Ba3CaCl8 (Pm-3m)

This crystal was modelled from CaF2 (Fm-3m) by replacing 75% of the Ca by Ba in an ordered pattern, then replacing F by Cl.

Method
PBE: plane-wave DFT (Quantum ESPRESSO), gave the structure
HSE06@PBE: hybrid DFT (GPAW), at the PBE geometry
PET-MAD-S 1.6+D3(BJ): machine-learned potential, relaxed for itself

Computing times, on virtual CPUs of a shared server
Method | k-points | One run
PBE (Quantum ESPRESSO) | 3×3×3 | 3.2 min on 2 CPUs
HSE06@PBE (GPAW) | 2×2×2 | not given
PET-MAD-S 1.6+D3(BJ) | n/a | under 1 s on 1 CPU
One run is the wall time to compute the 12-atom cell from scratch, at fixed geometry with those k-points, plus any analysis of its bands, orbitals and charges, which differs between methods.

Structure
The crystal is cubic (Pm-3m). Its primitive cell in fractional coordinates:
a, b, c = 7.237, 7.237, 7.237 Å; α, β, γ = 90°, 90°, 90°
Cl 0.7598 0.7402 0.7402
Cl 0.7598 0.2598 0.2598
Cl 0.2402 0.7402 0.2598
Cl 0.2402 0.2598 0.7402
Cl 0.2402 0.2598 0.2598
Cl 0.2402 0.7402 0.7402
Cl 0.7598 0.2598 0.7402
Cl 0.7598 0.7402 0.2598
Ba 0 0 0
Ba 0.5 0 0.5
Ba 0.5 0.5 0
Ca 0 0.5 0.5

Ba has 8 Cl at 3.18 Å; Ca has 8 Cl at 3.01 Å.

Properties
Property | Method and value
Band gap (eV) | PBE gives 4.72, HSE06@PBE gives 5.97
Formation energy (eV/atom) | PBE gives −2.548, PET-MAD-S 1.6+D3(BJ) gives −2.965
Volume per atom (Å³) | PBE gives 31.58, PET-MAD-S 1.6+D3(BJ) gives 30.37
Mean static permittivity | PBE gives 10.8
Bulk modulus (GPa) | PET-MAD-S 1.6+D3(BJ) gives 37
Long-wavelength refractive index | PBE gives 1.71
Shear modulus (GPa) | PET-MAD-S 1.6+D3(BJ) gives 12

In PBE the gap is direct; the valence edge is mainly Cl p; the conduction edge is mainly Ba d and Ca s.

Stability
At 0 K, PBE finds it unstable, with imaginary vibration at the zone centre (down to 43i cm⁻¹).